Monoclinic MgCdFeF6 from first principles

The starting structure is that of LiCdCoF6 (P-31c), with Co replaced by Fe, and Li replaced by Mg.

VASP relaxed the atoms and the lattice in PBE+U, with PBE PAW potentials (F, Mg, Fe_pv, Cd), a 520 eV cutoff, Gaussian smearing of 0.05 eV, U = 5.3 eV on Fe d and 5×5×3 k-points along the computed cell's own vectors. r2SCAN was run once at that geometry, with no U, from the same starting spins. The spins are collinear and spin–orbit coupling is left out, so no moment has an orbital part. An atom's moment is the part within a sphere round it, so the atoms' moments needn't add up to the cell's. In a test, such moments on V to Ni lay typically 0.2 to 0.4 μB from measured ordered moments. In a test, a search of spin orders like the one below ended with antiparallel spins for three in four known antiferromagnets, and with parallel ones for seven in eight ferromagnets.

Computing times, on virtual CPUs of a shared Intel Xeon server
Method | k-points | Work | Runs | Total CPU time
PBE+U (VASP) | 5×5×3 | 1 cell of 18 atoms, relaxed | 14 | 27 h
r2SCAN (VASP) | 5×5×3 | 1 cell of 18 atoms, fixed geometry | 1 | 3.4 h
A total includes any relaxation, mostly from another method's geometry, and further runs for band edges, spin states, other properties or references, whose cells and meshes can differ.

The relaxed crystal lies within 0.1 Å of the higher symmetry P-31c. In a test of crystals so near a higher symmetry, about one in twenty had stopped over 1 meV per atom short of its minimum. The PBE+U formation energy is against the pure elements, each relaxed by the same method but with no U on Fe. It includes the fitted corrections of Wang et al. (2021) that the Materials Project uses: −0.462 eV for each F and −2.256 eV for each Fe. In a test on known compounds, such values lay typically 0.05 eV per atom from measured enthalpies, and over 0.18 in one case of ten. It doesn't show whether the crystal is stable against other compounds.

The crystal is monoclinic (C2/c). Its 18-atom cell in fractional coordinates:
a, b, c = 5.389, 5.389, 9.592 Å; α, β, γ = 90.15°, 90.15°, 120.67°
F 0.008 0.6478 0.3597
F 0.6436 0.9819 0.3636
F 0.9899 0.3475 0.6385
F 0.6491 0.0067 0.8597
F 0.3541 0.339 0.8628
F 0.6576 0.6425 0.6354
F 0.3488 0.9886 0.1385
F 0.0147 0.353 0.1346
F 0.9832 0.6423 0.8636
F 0.3543 0.0134 0.6346
F 0.3403 0.3528 0.3628
F 0.6438 0.6563 0.1354
Mg 0.335 0.6616 0.2491
Mg 0.6629 0.3337 0.7491
Fe 0.6654 0.3312 0.2491
Fe 0.3325 0.664 0.7491
Cd 0.9989 0.9976 0.9991
Cd 0.9989 0.9976 0.4991

Spin moments in μB, in the same order of atoms:
PBE+U: 0.02 0.02 0.02 0.02 0.02 0.02 0.02 0.02 0.02 0.02 0.02 0.02 0.00 0.00 3.78 3.78 0.00 0.00
r2SCAN: 0.04 0.02 0.04 0.04 0.03 0.03 0.04 0.02 0.02 0.02 0.03 0.03 0.00 0.00 3.70 3.70 0.01 0.01

Net spin moment of the 18-atom cell: PBE+U gives 8.00 μB, r2SCAN gives 8.00 μB
Formation energy: PBE+U gives −2.961 eV/atom
Volume: PBE+U gives 13.31 Å³ per atom

In PBE+U the state given has parallel spins, and a gap at the computed k-points. Its spins started with sizes of 5 μB on Fe. The crystal was first relaxed from a start with parallel spins, and one other pattern of signs was then tried at that geometry. The first state was taken further. The other had antiparallel spins that cancel, and lay 3 meV per atom of Fe above it. So small a difference leaves the true order open. While the symmetry was kept, the lowest of these states had partly filled d levels and no gap. So it was relaxed again with no symmetry, which lets the d orbitals fill otherwise. That lowered it by 126 meV per atom, and gave the structure and values here. The orders weren't compared again. Any distortions of under 0.02 Å were then averaged out. The crystal started in the space group P-31c and ended in C2/c. That change may belong to this one state at 0 K, and need not be seen in a sample.